Zr2AuAl (I4/mmm)

Zr2AuAl was derived from Ta2AuAl (Immm) by replacing Ta by Hf, then replacing Hf by Zr.

We optimised the atoms and lattice with plane-wave r2SCAN in VASP, keeping the symmetry. We then ran the hybrid HSE06 (VASP) on the result. For comparison we relaxed it with PBEsol (VASP) and the machine-learned potential MACE-MPA-0.

Computing times, on virtual CPUs of a shared AMD EPYC server
Method | k-points | One run
r2SCAN (VASP) | 10×10×10 | not given
r2SCAN (GPAW) | 10×10×10 | 3.1 min on 4 CPUs
PBEsol (VASP) | 10×10×10 | not given
r2SCAN+SOC (VASP) | 10×10×10 | not given
SCAN+rVV10 (VASP) | 10×10×10 | not given
LAK (VASP) | 10×10×10 | not given
HSE06 (VASP) | 8×8×8 | not given
MACE-MPA-0 | n/a | under 1 s on 1 CPU
One run is the wall time to compute the 4-atom cell from scratch, at fixed geometry with those k-points, plus any analysis of its bands, orbitals and charges, which differs between methods. HSE06 (VASP) takes its exact exchange from every second k-point along each axis.

The Fermi velocity is from interpolated bands, which at times puts it 10 to 20% too low. HSE06 tends to make a metal's bands too wide and its moments too large, so a GGA is often nearer to measurement. The density of states is a broadened average over interpolated bands, and can be 20% or more from the value at the Fermi level itself.

{"space_group": "I4/mmm (No. 139)", "abc_angstrom": [4.282, 4.282, 8.393], "angles": [90, 90, 90], "sites": [["Al", "2a", 0, 0, 0], ["Zr", "4d", 0, 0.5, 0.25], ["Au", "2b", 0, 0, 0.5]]}

At 0 K, PBEsol finds no imaginary vibration at the zone centre.

Formation energy (eV/atom): r2SCAN gives −0.520, PBEsol gives −0.523, MACE-MPA-0 gives −0.494
Volume per atom (Å³): r2SCAN gives 19.23, PBEsol gives 18.70, MACE-MPA-0 gives 19.10
Bulk modulus (GPa): MACE-MPA-0 gives 114
Density of states at E_F (states/eV per atom): r2SCAN gives 0.91, HSE06 gives 0.70, PBEsol gives 0.95
Highest phonon at Γ (cm⁻¹): PBEsol gives 314, MACE-MPA-0 gives 249
Mean Fermi velocity (10⁵ m/s): r2SCAN gives 4.1, HSE06 gives 5.6, PBEsol gives 4.0

It has no band gap in r2SCAN, and the states at the Fermi level are mainly Zr d. It has none in HSE06 either. SCAN+rVV10 in the program VASP disagrees on the formation energy, giving −0.662 eV/atom.